Relaxed structures: MgCdZnTe3

Films of MgCdZnTe3 with (010) faces were cut to different thicknesses. Each has the bulk's composition, and bare surfaces. Indices refer to the conventional cell of the ordered crystal (Cm). The in-plane lattice was held at the bulk's, and all atoms relaxed.

MgCdZnTe3 (Cm), relaxed in HSE06:
{"group": "Cm", "cell": {"a": 14.986, "b": 4.511, "c": 6.402, "beta": 115.26}, "sites": [["Cd", "2a", 0.0022, 0, 0.0039], ["Mg", "2a", 0.3309, 0, 0.3301], ["Te", "2a", 0.0047, 0.5, 0.7394], ["Te", "2a", 0.1687, 0, 0.4386], ["Te", "2a", 0.3265, 0.5, 0.0705], ["Zn", "2a", 0.167, 0.5, 0.6675]]}

The (010) surface of MgCdZnTe3 (Cm), 4.5 Å film, relaxed in HSE06:
12
Lattice="13.5531 0.0013 0 -0.004 6.402 0 0 0 15.2332" pbc="T T F"
Te 9.144 4.514 6.274
Te 13.462 4.466 6.272
Te 4.493 4.686 6.259
Cd 6.77 3.447 7.277
Zn 11.291 3.43 7.288
Mg 2.26 3.47 7.298
Zn 4.516 0.228 7.946
Mg 9.039 0.269 7.935
Cd 13.549 0.246 7.956
Te 2.369 1.313 8.959
Te 6.688 1.265 8.961
Te 11.272 1.485 8.974

The (010) surface of MgCdZnTe3 (Cm), 4.5 Å film, relaxed in PBEsol:
12
Lattice="13.4268 0 0 -0.0046 6.3462 0 0 0 15.2332" pbc="T T F"
Te 9.061 4.447 6.265
Te 13.321 4.427 6.26
Te 4.464 4.654 6.255
Cd 6.707 3.417 7.298
Zn 11.187 3.399 7.3
Mg 2.237 3.454 7.33
Zn 4.475 0.226 7.933
Cd 13.422 0.244 7.935
Mg 8.953 0.281 7.903
Te 2.35 1.274 8.968
Te 6.609 1.254 8.973
Te 11.18 1.481 8.979

The (010) surface of MgCdZnTe3 (Cm), 4.5 Å film, relaxed in r2SCAN:
12
Lattice="13.5296 -0.0007 0 -0.0049 6.3949 0 0 0 15.2332" pbc="T T F"
Te 13.43 4.448 6.27
Te 9.134 4.496 6.278
Te 4.487 4.689 6.261
Cd 6.755 3.446 7.294
Zn 11.272 3.426 7.293
Mg 2.257 3.472 7.31
Zn 4.509 0.229 7.94
Cd 13.522 0.249 7.939
Mg 9.024 0.274 7.924
Te 2.372 1.299 8.955
Te 6.668 1.251 8.963
Te 11.254 1.492 8.972

The (010) surface of MgCdZnTe3 (Cm), 6.7 Å film, relaxed in HSE06:
18
Lattice="13.5531 0.0013 0 -0.004 6.402 0 0 0 17.4665" pbc="T T F"
Te 13.46 4.711 6.269
Te 9.152 4.76 6.307
Te 4.484 4.889 6.374
Mg 2.235 3.417 6.888
Cd 6.794 3.453 6.934
Zn 11.296 3.478 6.986
Te 6.705 1.302 8.733
Te 2.336 1.372 8.733
Te 11.287 1.525 8.733
Zn 4.488 6.119 8.733
Cd 13.539 6.126 8.733
Mg 9.066 6.174 8.733
Cd 6.794 3.453 10.533
Zn 11.296 3.478 10.48
Mg 2.235 3.417 10.579
Te 4.484 4.889 11.092
Te 13.46 4.711 11.197
Te 9.152 4.76 11.159

The (010) surface of MgCdZnTe3 (Cm), 6.7 Å film, relaxed in PBEsol:
18
Lattice="13.4268 0 0 -0.0046 6.3462 0 0 0 17.4665" pbc="T T F"
Te 9.072 4.706 6.305
Te 13.313 4.688 6.274
Te 4.457 4.871 6.386
Mg 2.211 3.398 6.919
Cd 6.734 3.435 6.995
Zn 11.19 3.458 7.036
Te 2.316 1.327 8.733
Te 6.625 1.269 8.733
Te 11.196 1.502 8.733
Zn 4.441 6.046 8.733
Cd 13.412 6.047 8.733
Mg 8.985 6.094 8.733
Zn 11.19 3.458 10.43
Mg 2.211 3.398 10.547
Cd 6.734 3.435 10.472
Te 4.457 4.871 11.081
Te 9.072 4.706 11.162
Te 13.313 4.688 11.193

The (010) surface of MgCdZnTe3 (Cm), 6.7 Å film, relaxed in r2SCAN:
18
Lattice="13.5296 -0.0007 0 -0.0049 6.3949 0 0 0 17.4665" pbc="T T F"
Te 9.144 4.747 6.31
Te 13.427 4.701 6.264
Te 4.476 4.89 6.379
Mg 2.229 3.41 6.889
Cd 6.783 3.457 6.965
Zn 11.278 3.487 7.012
Te 6.682 1.282 8.733
Te 2.335 1.363 8.733
Te 11.273 1.529 8.733
Zn 4.472 6.102 8.733
Cd 13.513 6.105 8.733
Mg 9.055 6.168 8.733
Cd 6.783 3.457 10.502
Zn 11.278 3.487 10.455
Mg 2.229 3.41 10.577
Te 4.476 4.89 11.088
Te 9.144 4.747 11.156
Te 13.427 4.701 11.202

The (010) surface of MgCdZnTe3 (Cm), 8.9 Å film, relaxed in HSE06:
24
Lattice="13.5531 0.0013 0 -0.004 6.402 0 0 0 19.6997" pbc="T T F"
Te 9.162 4.723 6.224
Te 13.449 4.685 6.222
Te 4.486 4.914 6.326
Cd 6.789 3.528 7.025
Mg 2.238 3.528 7.05
Zn 11.293 3.511 7.081
Mg 9.064 6.242 8.535
Cd 13.524 6.249 8.55
Zn 4.507 6.262 8.579
Te 2.34 1.433 8.82
Te 6.722 1.371 8.784
Te 11.268 1.577 8.835
Te 9.114 4.635 10.879
Te 13.496 4.573 10.916
Te 4.489 4.777 10.864
Cd 6.749 3.047 11.15
Zn 11.286 3.062 11.12
Mg 2.29 3.04 11.165
Zn 4.519 0.31 12.619
Mg 9.017 0.327 12.649
Cd 0.015 0.326 12.675
Te 11.264 1.714 13.374
Te 2.388 1.521 13.476
Te 6.674 1.484 13.478

The (010) surface of MgCdZnTe3 (Cm), 8.9 Å film, relaxed in PBEsol:
24
Lattice="13.4268 0 0 -0.0046 6.3462 0 0 0 19.6997" pbc="T T F"
Te 9.079 4.648 6.216
Te 13.303 4.662 6.238
Te 4.46 4.893 6.353
Mg 2.211 3.537 7.138
Cd 6.727 3.507 7.096
Zn 11.189 3.493 7.13
Mg 8.984 6.165 8.519
Zn 4.467 6.199 8.595
Cd 13.391 6.189 8.562
Te 6.651 1.346 8.812
Te 2.322 1.393 8.848
Te 11.169 1.565 8.853
Te 4.453 4.738 10.846
Te 13.362 4.519 10.887
Te 9.033 4.566 10.852
Cd 6.68 3.016 11.138
Zn 11.183 3.026 11.104
Mg 2.273 2.992 11.181
Cd 0.016 0.334 12.604
Zn 4.478 0.319 12.57
Mg 8.927 0.364 12.561
Te 11.176 1.72 13.347
Te 2.367 1.475 13.483
Te 6.592 1.489 13.462

The (010) surface of MgCdZnTe3 (Cm), 8.9 Å film, relaxed in r2SCAN:
24
Lattice="13.5296 -0.0007 0 -0.0049 6.3949 0 0 0 19.6997" pbc="T T F"
Te 9.154 4.706 6.226
Te 13.416 4.674 6.221
Te 4.478 4.922 6.337
Mg 2.232 3.527 7.06
Cd 6.776 3.537 7.056
Zn 11.276 3.518 7.099
Mg 9.052 6.231 8.534
Zn 4.495 6.249 8.591
Cd 13.498 6.231 8.556
Te 2.341 1.425 8.823
Te 6.703 1.356 8.785
Te 11.251 1.58 8.834
Te 9.103 4.622 10.877
Te 13.465 4.553 10.915
Te 4.484 4.778 10.866
Cd 6.735 3.034 11.144
Zn 11.262 3.051 11.109
Mg 2.29 3.034 11.166
Cd 0.014 0.34 12.644
Zn 4.513 0.32 12.6
Mg 8.999 0.33 12.639
Te 11.245 1.724 13.362
Te 2.391 1.509 13.474
Te 6.654 1.477 13.479
